BaSrAu3Al4As (Pmm2)

This crystal was built from Ba2Au3Sn4As (P-4m2) by replacing Sn by Al, then making a 1 + 1 superlattice of Ba and Sr (001) planes (on the ordered crystal's own axes).

Structure relaxed by r2SCAN in our DFT code. Relaxed separately: the hybrid HSE06 (our DFT code), PBEsol (our DFT code) and the machine-learned potential PET-OMat-S.

Computing times, on virtual CPUs of a shared AMD EPYC server
Method | k-points | One run
r2SCAN (our DFT code) | 7×7×3 | 86 s on 1 CPU
r2SCAN (VASP) | 7×7×3 | not given
PBEsol (our DFT code) | 7×7×3 | 42 s on 1 CPU
r2SCAN+rVV10 (VASP) | 7×7×3 | not given
TM (VASP) | 7×7×3 | not given
HSE06 (our DFT code) | 7×7×3 | 70 s on 6 CPUs
PET-OMat-S | n/a | under 1 s on 1 CPU
One run is the wall time to compute the 10-atom cell from scratch, at fixed geometry with those k-points, plus any analysis of its bands, orbitals and charges, which differs between methods.

HSE06 tends to make a metal's bands too wide and its moments too large, so a GGA is often nearer to measurement. The density of states is a broadened average over interpolated bands, and can be 20% or more from the value at the Fermi level itself.

Property | Method and value
Formation energy (eV/atom) | r2SCAN gives −0.664, HSE06 gives −0.618, PBEsol gives −0.629, PET-OMat-S gives −0.608
Volume per atom (Å³) | r2SCAN gives 22.03, HSE06 gives 22.09, PBEsol gives 21.51, PET-OMat-S gives 22.43
Density of states within 0.4 eV of E_F (states/eV per atom) | r2SCAN gives 0.44, HSE06 gives 0.39, PBEsol gives 0.47

It has no band gap in r2SCAN. It has none in HSE06 either.

At 0 K, PET-OMat-S finds almost no stiffness against one strain.

data_BaSrAu3Al4As
_symmetry_space_group_name_H-M 'Pmm2'
_symmetry_Int_Tables_number 25
_cell_length_a 4.586
_cell_length_b 4.599
_cell_length_c 10.449
_cell_angle_alpha 90
_cell_angle_beta 90
_cell_angle_gamma 90
loop_
_atom_site_label
_atom_site_fract_x
_atom_site_fract_y
_atom_site_fract_z
As1 0.5 0.5 0.9957
Al1 0.5 0.5 0.5057
Al2 0 0 0.5036
Al3 0.5 0 0.124
Al4 0 0.5 0.8708
Sr1 0.5 0 0.754
Ba1 0 0.5 0.2463
Au1 0 0 0.9941
Au2 0.5 0 0.3778
Au3 0 0.5 0.6279